Relaxed structures: VOBr

Sheets with different numbers of (001) layers were taken from layered VOBr, stacked as in the bulk. Each sheet stands free in vacuum, and its atoms and in-plane lattice relaxed.

A sheet of VOBr (Pmmn), 2 layers, spin-polarized, relaxed in PBE+D3(BJ) (VASP):
12
Lattice="3.7504 0 0 0 3.4144 0 0 0 26.6851" pbc="T T F"
Br 0 1.707 6.439
V 0 0 8.277
O 1.875 0 8.809
O 0 1.707 9.528
V 1.875 1.707 10.063
Br 1.875 0 11.895
Br 0 1.707 14.79
V 0 0 16.622
O 1.875 0 17.157
O 0 1.707 17.876
V 1.875 1.707 18.409
Br 1.875 0 20.246
